Relaxed structures: NiBi2O6

Films of NiBi2O6 with (001) faces were cut to different thicknesses. Each has the bulk's composition, and bare surfaces. The in-plane lattice was held at the bulk's, and all atoms relaxed.

The (001) surface of NiBi2O6 (P42/mnm), 4.9 Å film, spin-polarized, relaxed in PBEsol:
9
Lattice="4.8038 0 0 0 4.8038 0 0 0 16.2509" pbc="T T F"
Bi 2.402 2.402 6.514
O 3.962 0.842 6.728
O 0.842 3.962 6.728
Ni 0 0 8.125
O 1.393 1.393 8.125
O 3.411 3.411 8.125
O 3.962 0.842 9.523
O 0.842 3.962 9.523
Bi 2.402 2.402 9.737

The (001) surface of NiBi2O6 (P42/mnm), 4.9 Å film, spin-polarized, relaxed in r2SCAN:
9
Lattice="4.8151 0 0 0 4.8151 0 0 0 16.2509" pbc="T T F"
Bi 2.408 2.408 6.512
O 3.99 0.825 6.689
O 0.825 3.99 6.689
Ni 0 0 8.125
O 1.411 1.411 8.125
O 3.404 3.404 8.125
O 3.99 0.825 9.562
O 0.825 3.99 9.562
Bi 2.408 2.408 9.739

The (001) surface of NiBi2O6 (P42/mnm), 9.8 Å film, spin-polarized, relaxed in PBEsol:
18
Lattice="4.8038 0 0 0 4.8038 0 0 0 21.1372" pbc="T T F"
Bi 2.402 2.402 6.557
O 3.939 0.865 6.789
O 0.865 3.939 6.789
Ni 0 0 8.129
O 1.375 1.375 8.188
O 3.429 3.429 8.188
O 3.92 0.884 9.647
O 0.884 3.92 9.647
Bi 2.402 2.402 9.764
Bi 0 0 11.373
O 1.518 1.518 11.49
O 3.286 3.286 11.49
O 3.777 1.027 12.95
O 1.027 3.777 12.95
Ni 2.402 2.402 13.008
O 1.537 1.537 14.348
O 3.267 3.267 14.348
Bi 0 0 14.58

The (001) surface of NiBi2O6 (P42/mnm), 9.8 Å film, spin-polarized, relaxed in r2SCAN (doubtful):
18
Lattice="4.8151 0 0 0 4.8151 0 0 0 21.1372" pbc="T T F"
Bi 2.408 2.408 6.563
O 3.942 0.873 6.813
O 0.873 3.942 6.813
Ni 0 0 8.14
O 1.397 1.397 8.203
O 3.418 3.418 8.203
O 3.92 0.895 9.682
O 0.895 3.92 9.682
Bi 2.408 2.408 9.767
Bi 0 0 11.37
O 1.513 1.513 11.455
O 3.303 3.303 11.455
O 3.804 1.011 12.934
O 1.011 3.804 12.934
Ni 2.408 2.408 12.997
O 1.534 1.534 14.324
O 3.281 3.281 14.324
Bi 0 0 14.574

The (001) surface of NiBi2O6 (P42/mnm), 14.7 Å film, spin-polarized, relaxed in PBEsol:
27
Lattice="4.8038 0 0 0 4.8038 0 0 0 26.0234" pbc="T T F"
Bi 2.402 2.402 6.561
O 3.94 0.864 6.79
O 0.864 3.94 6.79
Ni 0 0 8.133
O 1.372 1.372 8.187
O 3.432 3.432 8.187
O 3.917 0.886 9.651
O 0.886 3.917 9.651
Bi 2.402 2.402 9.765
Bi 0 0 11.389
O 1.522 1.522 11.515
O 3.282 3.282 11.515
O 3.769 1.035 13.012
Ni 2.402 2.402 13.012
O 1.035 3.769 13.012
O 1.522 1.522 14.508
O 3.282 3.282 14.508
Bi 0 0 14.634
Bi 2.402 2.402 16.258
O 3.917 0.886 16.372
O 0.886 3.917 16.372
O 1.372 1.372 17.836
O 3.432 3.432 17.836
Ni 0 0 17.891
O 3.94 0.864 19.234
O 0.864 3.94 19.234
Bi 2.402 2.402 19.463

The (001) surface of NiBi2O6 (P42/mnm), 19.5 Å film, spin-polarized, relaxed in PBEsol:
36
Lattice="4.8038 0 0 0 4.8038 0 0 0 30.9097" pbc="T T F"
Bi 2.402 2.402 6.559
O 3.94 0.864 6.791
O 0.864 3.94 6.791
Ni 0 0 8.133
O 1.372 1.372 8.186
O 3.432 3.432 8.186
O 3.918 0.886 9.651
O 0.886 3.918 9.651
Bi 2.402 2.402 9.764
Bi 0 0 11.387
O 1.519 1.519 11.507
O 3.285 3.285 11.507
O 3.77 1.034 13.006
Ni 2.402 2.402 13.013
O 1.034 3.77 13.006
O 1.519 1.519 14.508
O 3.285 3.285 14.508
Bi 0 0 14.637
Bi 2.402 2.402 16.273
O 3.921 0.883 16.402
O 0.883 3.921 16.402
Ni 0 0 17.897
O 1.368 1.368 17.904
O 3.436 3.436 17.904
O 3.921 0.883 19.403
O 0.883 3.921 19.403
Bi 2.402 2.402 19.522
Bi 0 0 21.146
O 1.516 1.516 21.259
O 3.288 3.288 21.259
O 3.774 1.03 22.724
O 1.03 3.774 22.724
Ni 2.402 2.402 22.776
O 1.538 1.538 24.119
O 3.266 3.266 24.119
Bi 0 0 24.35

The (001) surface of NiBi2O6 (P42/mnm), 19.5 Å film, spin-polarized, relaxed in r2SCAN (doubtful):
36
Lattice="4.8151 0 0 0 4.8151 0 0 0 30.9097" pbc="T T F"
Bi 2.408 2.408 6.574
O 3.94 0.875 6.834
O 0.875 3.94 6.834
Ni 0 0 8.156
O 1.39 1.39 8.203
O 3.425 3.425 8.203
O 3.917 0.898 9.694
O 0.898 3.917 9.694
Bi 2.408 2.408 9.779
Bi 0 0 11.394
O 1.497 1.497 11.443
O 3.318 3.318 11.443
O 3.845 0.97 13.006
Ni 2.408 2.408 13.02
O 0.97 3.845 13.006
Bi 0 0 14.643
O 1.495 1.495 14.589
O 3.32 3.32 14.589
O 3.902 0.913 16.321
Bi 2.408 2.408 16.266
O 0.913 3.902 16.321
Ni 0 0 17.89
O 1.437 1.437 17.904
O 3.378 3.378 17.904
O 3.905 0.91 19.467
Bi 2.408 2.408 19.516
O 0.91 3.905 19.467
Bi 0 0 21.131
O 1.51 1.51 21.216
O 3.305 3.305 21.216
O 3.797 1.018 22.707
O 1.018 3.797 22.707
Ni 2.408 2.408 22.754
O 1.532 1.532 24.075
O 3.283 3.283 24.075
Bi 0 0 24.336
